Relaxed structures: CmCl3

Films of CmCl3 with (0001) faces were cut to different thicknesses. Each has the bulk's composition, and bare surfaces. The in-plane lattice was held at the bulk's, and all atoms relaxed.

CmCl3 (P63/m), spin-polarized, relaxed in PBEsol+U:
{"group": "P6_3/m", "cell": {"a": 7.354, "c": 4.153}, "sites": [["Cl", "6h", 0.0861, 0.6972, 0.75], ["Cm", "2c", "1/3", "2/3", 0.25]]}

CmCl3 (P63/m), spin-polarized, relaxed in r2SCAN:
{"group": "P6_3/m", "cell": {"a": 7.452, "c": 4.194}, "sites": [["Cl", "6h", 0.087, 0.6966, 0.75], ["Cm", "2c", "1/3", "2/3", 0.25]]}

The (0001) surface of CmCl3 (P63/m), 4.1 Å film, spin-polarized, relaxed in PBEsol:
8
Lattice="7.3387 0 0 -3.6694 6.3555 0 0 0 15.0605" pbc="T T F"
Cl 4.39 0.002 6.007
Cl 1.477 2.553 6.007
Cl 5.142 3.8 6.007
Cm 3.669 2.119 7.535
Cm 0 4.237 7.526
Cl -1.473 2.555 9.053
Cl 2.193 3.803 9.053
Cl -0.72 6.353 9.053

The (0001) surface of CmCl3 (P63/m), 4.1 Å film, spin-polarized, relaxed in PBEsol+U:
8
Lattice="7.3525 0 0 -3.6763 6.3675 0 0 0 15.0605" pbc="T T F"
Cl 4.395 0.001 5.993
Cl 1.479 2.56 5.993
Cl 5.154 3.806 5.993
Cm 3.676 2.122 7.533
Cm 0 4.245 7.528
Cl -1.478 2.561 9.068
Cl 2.197 3.807 9.068
Cl -0.719 6.366 9.068

The (0001) surface of CmCl3 (P63/m), 4.1 Å film, spin-polarized, relaxed in r2SCAN:
8
Lattice="7.4494 0 0 -3.7247 6.4514 0 0 0 15.0605" pbc="T T F"
Cl 4.502 0 6.013
Cl 1.473 2.552 6.013
Cl -2.251 3.899 6.013
Cm 3.725 2.15 7.53
Cm 0 4.301 7.531
Cl 2.947 0 9.047
Cl -1.474 2.552 9.047
Cl 2.251 3.899 9.047

The (0001) surface of CmCl3 (P63/m), 6.2 Å film, spin-polarized, relaxed in PBEsol:
12
Lattice="7.3387 0 0 -3.6694 6.3555 0 0 0 17.1211" pbc="T T F"
Cl 1.091 2.611 6.314
Cl -1.953 4.105 6.314
Cl 0.863 5.995 6.314
Cm 3.669 2.119 6.703
Cl 2.412 0.487 8.561
Cl 5.711 1.845 8.561
Cl 2.885 4.023 8.561
Cm 0 4.237 8.561
Cm 3.669 2.119 10.418
Cl 1.091 2.611 10.808
Cl -1.953 4.105 10.808
Cl 0.863 5.995 10.808

The (0001) surface of CmCl3 (P63/m), 6.2 Å film, spin-polarized, relaxed in PBEsol+U:
12
Lattice="7.3525 0 0 -3.6763 6.3675 0 0 0 17.1211" pbc="T T F"
Cl 1.087 2.614 6.297
Cl -1.956 4.119 6.297
Cl 0.869 6.002 6.297
Cm 3.676 2.122 6.686
Cl 2.416 0.489 8.561
Cl 5.721 1.848 8.561
Cl 2.891 4.031 8.561
Cm 0 4.245 8.561
Cm 3.676 2.122 10.435
Cl 1.087 2.614 10.824
Cl -1.956 4.119 10.824
Cl 0.869 6.002 10.824

The (0001) surface of CmCl3 (P63/m), 6.2 Å film, spin-polarized, relaxed in r2SCAN:
12
Lattice="7.4494 0 0 -3.7247 6.4514 0 0 0 17.1211" pbc="T T F"
Cl 1.119 2.644 6.263
Cl -1.994 4.16 6.263
Cl 0.875 6.098 6.263
Cm 3.725 2.15 6.667
Cl 2.458 0.492 8.561
Cl 5.794 1.883 8.561
Cl 2.922 4.077 8.561
Cm 0 4.301 8.561
Cm 3.725 2.15 10.455
Cl 1.119 2.644 10.858
Cl -1.994 4.16 10.858
Cl 0.875 6.098 10.858

The (0001) surface of CmCl3 (P63/m), 8.2 Å film, spin-polarized, relaxed in PBEsol:
16
Lattice="7.3387 0 0 -3.6694 6.3555 0 0 0 19.1816" pbc="T T F"
Cl 1.09 2.579 6.254
Cl -1.981 4.123 6.254
Cl 0.891 6.01 6.254
Cm 3.669 2.119 6.836
Cm 0 4.237 8.25
Cl 2.512 0.515 8.67
Cl 5.636 1.918 8.67
Cl 2.86 3.922 8.67
Cl 0.81 2.434 10.512
Cl -1.967 4.437 10.512
Cl 1.157 5.84 10.512
Cm 3.669 2.119 10.932
Cm 0 4.237 12.345
Cl 2.778 0.346 12.928
Cl 5.65 2.233 12.928
Cl 2.58 3.777 12.928

The (0001) surface of CmCl3 (P63/m), 8.2 Å film, spin-polarized, relaxed in PBEsol+U:
16
Lattice="7.3525 0 0 -3.6763 6.3675 0 0 0 19.1816" pbc="T T F"
Cl 1.089 2.581 6.229
Cl -1.986 4.134 6.229
Cl 0.897 6.021 6.229
Cm 3.676 2.122 6.814
Cm 0 4.245 8.247
Cl 2.516 0.513 8.666
Cl 5.651 1.922 8.666
Cl 2.862 3.932 8.666
Cl 0.814 2.435 10.516
Cl -1.974 4.445 10.516
Cl 1.161 5.855 10.516
Cm 3.676 2.122 10.934
Cm 0 4.245 12.368
Cl 2.78 0.347 12.953
Cl 5.662 2.234 12.953
Cl 2.587 3.787 12.953

The (0001) surface of CmCl3 (P63/m), 8.2 Å film, spin-polarized, relaxed in r2SCAN:
16
Lattice="7.4494 0 0 -3.7247 6.4514 0 0 0 19.1816" pbc="T T F"
Cl 1.115 2.612 6.176
Cl -2.02 4.18 6.176
Cl 0.905 6.11 6.176
Cm 3.725 2.15 6.795
Cm 0 4.301 8.181
Cl 2.556 0.508 8.635
Cl 5.731 1.96 8.635
Cl 2.887 3.983 8.635
Cl 0.838 2.468 10.546
Cl -2.006 4.492 10.546
Cl 1.168 5.943 10.546
Cm 3.725 2.15 11.001
Cm 0 4.301 12.386
Cl 2.82 0.341 13.005
Cl 5.744 2.272 13.005
Cl 2.61 3.839 13.005

The (0001) surface of CmCl3 (P63/m), 10.3 Å film, spin-polarized, relaxed in PBEsol:
20
Lattice="7.3387 0 0 -3.6694 6.3555 0 0 0 21.2421" pbc="T T F"
Cl 1.094 2.597 6.294
Cl -1.968 4.11 6.294
Cl 0.873 6.005 6.294
Cm 3.669 2.119 6.777
Cm 0 4.237 8.403
Cl 2.453 0.524 8.638
Cl 5.658 1.863 8.638
Cl 2.896 3.969 8.638
Cm 3.669 2.119 10.621
Cl 0.821 2.551 10.621
Cl -1.871 4.369 10.621
Cl 1.05 5.791 10.621
Cl 2.453 0.524 12.604
Cl 5.658 1.863 12.604
Cl 2.896 3.969 12.604
Cm 0 4.237 12.84
Cm 3.669 2.119 14.465
Cl 1.094 2.597 14.948
Cl -1.968 4.11 14.948
Cl 0.873 6.005 14.948

The (0001) surface of CmCl3 (P63/m), 10.3 Å film, spin-polarized, relaxed in PBEsol+U:
20
Lattice="7.3525 0 0 -3.6763 6.3675 0 0 0 21.2421" pbc="T T F"
Cl 1.092 2.6 6.261
Cl -1.971 4.122 6.261
Cl 0.879 6.013 6.261
Cm 3.676 2.122 6.747
Cm 0 4.245 8.389
Cl 2.457 0.521 8.622
Cl 5.673 1.867 8.622
Cl 2.899 3.979 8.622
Cm 3.676 2.122 10.621
Cl 0.822 2.553 10.621
Cl -1.876 4.379 10.621
Cl 1.054 5.803 10.621
Cl 2.457 0.521 12.62
Cl 5.673 1.867 12.62
Cl 2.899 3.979 12.62
Cm 0 4.245 12.853
Cm 3.676 2.122 14.495
Cl 1.092 2.6 14.981
Cl -1.971 4.122 14.981
Cl 0.879 6.013 14.981

The (0001) surface of CmCl3 (P63/m), 10.3 Å film, spin-polarized, relaxed in r2SCAN:
20
Lattice="7.4494 0 0 -3.7247 6.4514 0 0 0 21.2421" pbc="T T F"
Cl 1.119 2.632 6.216
Cl -2.005 4.167 6.216
Cl 0.886 6.104 6.216
Cm 3.725 2.15 6.709
Cm 0 4.301 8.36
Cl 2.498 0.536 8.6
Cl 5.736 1.896 8.6
Cl 2.94 4.02 8.6
Cm 3.725 2.15 10.621
Cl 0.836 2.591 10.621
Cl -1.899 4.432 10.621
Cl 1.063 5.88 10.621
Cl 2.498 0.536 12.642
Cl 5.736 1.896 12.642
Cl 2.94 4.02 12.642
Cm 0 4.301 12.883
Cm 3.725 2.15 14.533
Cl 1.119 2.632 15.026
Cl -2.005 4.167 15.026
Cl 0.886 6.104 15.026
